Relaxed structures: Mg3Zr

One point defect at a time was put into Mg3Zr: Mg-on-Zr antisite; Mg interstitial; H interstitial. The perfect cell has 32 atoms. Its lattice was held, and the atoms relaxed.

A neutral Mg-on-Zr antisite in Mg3Zr (P4/mmm), 32-atom cell, relaxed in r2SCAN:
{"group": "I4/mmm", "cell": {"a": 9.003, "c": 17.541}, "sites": [["Mg", "2b", 0, 0, 0.5], ["Mg", "4d", 0, 0.5, 0.25], ["Mg", "4e", 0, 0, 0.2472], ["Mg", "8f", 0.25, 0.25, 0.25], ["Mg", "16n", 0, 0.2501, 0.3738], ["Mg", "16n", 0, 0.2507, 0.125], ["Zr", "2a", 0, 0, 0], ["Zr", "4c", 0, 0.5, 0], ["Zr", "8h", 0.2499, 0.2499, 0]]}

A neutral Mg-on-Zr antisite in Mg3Zr (P4/mmm), 32-atom cell, relaxed in PBEsol:
{"group": "I4/mmm", "cell": {"a": 8.914, "c": 17.551}, "sites": [["Mg", "2b", 0, 0, 0.5], ["Mg", "4d", 0, 0.5, 0.25], ["Mg", "4e", 0, 0, 0.248], ["Mg", "8f", 0.25, 0.25, 0.25], ["Mg", "16n", 0, 0.2503, 0.124], ["Mg", "16n", 0, 0.2507, 0.3752], ["Zr", "2a", 0, 0, 0], ["Zr", "4c", 0, 0.5, 0], ["Zr", "8h", 0.2494, 0.2494, 0]]}

A neutral Mg interstitial in Mg3Zr (P4/mmm), 32-atom cell, relaxed in r2SCAN (doubtful: the result may have an error that comes from the set-up or the analysis):
{"group": "Imm2", "cell": {"a": 9.003, "b": 9.003, "c": 17.541}, "sites": [["Mg", "2a", 0, 0, 0.1506], ["Mg", "2a", 0, 0, 0.4022], ["Mg", "2a", 0, 0, 0.8992], ["Mg", "2b", 0, 0.5, 0.1529], ["Mg", "2b", 0, 0.5, 0.4134], ["Mg", "2b", 0, 0.5, 0.6522], ["Mg", "2b", 0, 0.5, 0.8924], ["Mg", "4c", 0.1403, 0, 0.6607], ["Mg", "4c", 0.2225, 0.5, 0.2984], ["Mg", "4c", 0.2496, 0, 0.2823], ["Mg", "4d", 0, 0.2383, 0.7683], ["Mg", "4d", 0, 0.2455, 0.2779], ["Mg", "8e", 0.2343, 0.2249, 0.1523], ["Mg", "8e", 0.2481, 0.2481, 0.4016], ["Zr", "4c", 0.2365, 0.5, 0.0143], ["Zr", "4c", 0.2496, 0, 0.0216], ["Zr", "4d", 0, 0.2327, 0.5371], ["Zr", "4d", 0, 0.2494, 0.0249]]}

A neutral Mg interstitial in Mg3Zr (P4/mmm), 32-atom cell, relaxed in PBEsol (doubtful: the result may have an error that comes from the set-up or the analysis):
{"group": "Imm2", "cell": {"a": 8.914, "b": 8.914, "c": 17.551}, "sites": [["Mg", "2a", 0, 0, 0.1489], ["Mg", "2a", 0, 0, 0.4034], ["Mg", "2a", 0, 0, 0.9005], ["Mg", "2b", 0, 0.5, 0.1517], ["Mg", "2b", 0, 0.5, 0.4143], ["Mg", "2b", 0, 0.5, 0.6503], ["Mg", "2b", 0, 0.5, 0.8939], ["Mg", "4c", 0.1413, 0, 0.6605], ["Mg", "4c", 0.2225, 0.5, 0.2985], ["Mg", "4c", 0.2495, 0.5, 0.7824], ["Mg", "4d", 0, 0.2384, 0.7681], ["Mg", "4d", 0, 0.2444, 0.2772], ["Mg", "8e", 0.2348, 0.2234, 0.1509], ["Mg", "8e", 0.2478, 0.248, 0.4028], ["Zr", "4c", 0.2365, 0.5, 0.0148], ["Zr", "4c", 0.2494, 0, 0.0214], ["Zr", "4d", 0, 0.232, 0.5374], ["Zr", "4d", 0, 0.2497, 0.0255]]}

A neutral H interstitial in Mg3Zr (P4/mmm), 32-atom cell, relaxed in r2SCAN:
{"group": "I4/mmm", "cell": {"a": 9.003, "c": 17.541}, "sites": [["H", "2a", 0, 0, 0], ["Mg", "4e", 0, 0, 0.1304], ["Mg", "4e", 0, 0, 0.3748], ["Mg", "8g", 0, 0.5, 0.1252], ["Mg", "16m", 0.2496, 0.2496, 0.1255], ["Mg", "16n", 0, 0.251, 0.2508], ["Zr", "8i", 0, 0.2473, 0], ["Zr", "8j", 0, 0.2511, 0.5]]}

A neutral H interstitial in Mg3Zr (P4/mmm), 32-atom cell, relaxed in PBEsol:
{"group": "I4/mmm", "cell": {"a": 8.914, "c": 17.551}, "sites": [["H", "2a", 0, 0, 0], ["Mg", "4e", 0, 0, 0.1294], ["Mg", "4e", 0, 0, 0.3764], ["Mg", "8g", 0, 0.5, 0.124], ["Mg", "16m", 0.2496, 0.2496, 0.1242], ["Mg", "16n", 0, 0.251, 0.2511], ["Zr", "8i", 0, 0.2473, 0], ["Zr", "8j", 0, 0.2515, 0.5]]}
